Relaxed structures: VCr2B4

In VCr2B4, every V atom was replaced by Mn or Ta. Each began in the structure of VCr2B4, and the atoms and the lattice relaxed within its symmetry.

VCr2B4 (Immm), relaxed in PBEsol (VASP):
{"group": "Immm", "cell": {"a": 2.921, "b": 2.933, "c": 12.96}, "sites": [["B", "4i", 0, 0, 0.4331], ["B", "4j", 0, 0.5, 0.3601], ["Cr", "4j", 0, 0.5, 0.1873], ["V", "2a", 0, 0, 0]]}

TaCr2B4 (Immm), relaxed in PBEsol (VASP):
{"group": "Immm", "cell": {"a": 2.998, "b": 3.079, "c": 13.074}, "sites": [["B", "4i", 0, 0, 0.4283], ["B", "4j", 0, 0.5, 0.1449], ["Cr", "4j", 0, 0.5, 0.3127], ["Ta", "2a", 0, 0, 0]]}

TaCr2B4 (Immm), held on the lattice of VCr2B4, relaxed in r2SCAN (VASP):
{"group": "Immm", "cell": {"a": 2.94, "b": 2.94, "c": 12.996}, "sites": [["B", "4i", 0, 0, 0.4281], ["B", "4j", 0, 0.5, 0.3556], ["Cr", "4j", 0, 0.5, 0.1886], ["Ta", "2a", 0, 0, 0]]}

TaCr2B4 (Immm), held on the lattice of VCr2B4, relaxed in PBEsol (VASP):
{"group": "Immm", "cell": {"a": 2.921, "b": 2.933, "c": 12.96}, "sites": [["B", "4i", 0, 0, 0.4278], ["B", "4j", 0, 0.5, 0.3551], ["Cr", "4j", 0, 0.5, 0.1885], ["Ta", "2a", 0, 0, 0]]}
